Relaxed structures: Ca2ScAgTe4

In Ca2ScAgTe4, one Ca atom in 8 (site 2 of 2) was replaced by Na or Cu. All runs used one cell of 32 atoms, in which the atoms and the lattice relaxed.

Na substituting for Ca (site 2 of 2) in Ca2ScAgTe4 (P2/m), 1 in 8, relaxed in r2SCAN (VASP):
{"group": "C2/m", "cell": {"a": 17.51, "b": 8.606, "c": 12.492, "beta": 90.8}, "sites": [["Ag", "2c", 0, 0, 0.5], ["Ag", "2d", 0, 0.5, 0.5], ["Ag", "4i", 0.2485, 0, 0.9966], ["Ca", "2b", 0, 0.5, 0], ["Ca", "4i", 0.2497, 0, 0.4991], ["Ca", "8j", 0.124, 0.2479, 0.7517], ["Na", "2a", 0, 0, 0], ["Sc", "8j", 0.1252, 0.248, 0.2493], ["Te", "4i", 0.0083, 0.5, 0.249], ["Te", "4i", 0.0092, 0, 0.2485], ["Te", "4i", 0.2425, 0.5, 0.2538], ["Te", "4i", 0.2429, 0, 0.2513], ["Te", "8j", 0.1182, 0.2506, 0.4896], ["Te", "8j", 0.1348, 0.2537, 0.0116]]}

Na substituting for Ca (site 2 of 2) in Ca2ScAgTe4 (P2/m), 1 in 8, relaxed in PBEsol (VASP):
{"group": "C2/m", "cell": {"a": 17.253, "b": 8.47, "c": 12.324, "beta": 90.99}, "sites": [["Ag", "2c", 0, 0, 0.5], ["Ag", "2d", 0, 0.5, 0.5], ["Ag", "4i", 0.2447, 0, 0.9902], ["Ca", "2b", 0, 0.5, 0], ["Ca", "4i", 0.2495, 0, 0.4975], ["Ca", "8j", 0.124, 0.2482, 0.7519], ["Na", "2a", 0, 0, 0], ["Sc", "8j", 0.1253, 0.2482, 0.2499], ["Te", "4i", 0.0085, 0.5, 0.2502], ["Te", "4i", 0.009, 0, 0.2501], ["Te", "4i", 0.2425, 0.5, 0.2547], ["Te", "4i", 0.2429, 0, 0.2488], ["Te", "8j", 0.1164, 0.2509, 0.4899], ["Te", "8j", 0.1371, 0.2567, 0.0119]]}

Cu substituting for Ca (site 2 of 2) in Ca2ScAgTe4 (P2/m), 1 in 8, relaxed in r2SCAN (VASP):
{"group": "C2/m", "cell": {"a": 17.343, "b": 8.66, "c": 12.303, "beta": 91.34}, "sites": [["Ag", "2c", 0, 0, 0.5], ["Ag", "2d", 0, 0.5, 0.5], ["Ag", "4i", 0.2335, 0.5, 0.9934], ["Ca", "2b", 0, 0.5, 0], ["Ca", "4i", 0.2474, 0.5, 0.4985], ["Ca", "8j", 0.1236, 0.2481, 0.7505], ["Cu", "2a", 0, 0, 0], ["Sc", "8j", 0.1254, 0.2487, 0.247], ["Te", "4i", 0.0084, 0.5, 0.2512], ["Te", "4i", 0.0086, 0, 0.2237], ["Te", "4i", 0.2421, 0.5, 0.2464], ["Te", "4i", 0.244, 0, 0.2503], ["Te", "8j", 0.1182, 0.2445, 0.4879], ["Te", "8j", 0.1263, 0.2356, 0.0088]]}

Cu substituting for Ca (site 2 of 2) in Ca2ScAgTe4 (P2/m), 1 in 8, relaxed in PBEsol (VASP):
{"group": "C2/m", "cell": {"a": 17.003, "b": 8.519, "c": 12.171, "beta": 91.66}, "sites": [["Ag", "2c", 0, 0, 0.5], ["Ag", "2d", 0, 0.5, 0.5], ["Ag", "4i", 0.2341, 0.5, 0.9924], ["Ca", "2b", 0, 0.5, 0], ["Ca", "4i", 0.2475, 0.5, 0.4975], ["Ca", "8j", 0.1225, 0.2485, 0.7489], ["Cu", "2a", 0, 0, 0], ["Sc", "8j", 0.1265, 0.2488, 0.2473], ["Te", "4i", 0.0093, 0.5, 0.2512], ["Te", "4i", 0.0094, 0, 0.2221], ["Te", "4i", 0.2433, 0.5, 0.2446], ["Te", "4i", 0.2452, 0, 0.2511], ["Te", "8j", 0.1161, 0.2448, 0.4871], ["Te", "8j", 0.128, 0.2314, 0.0081]]}
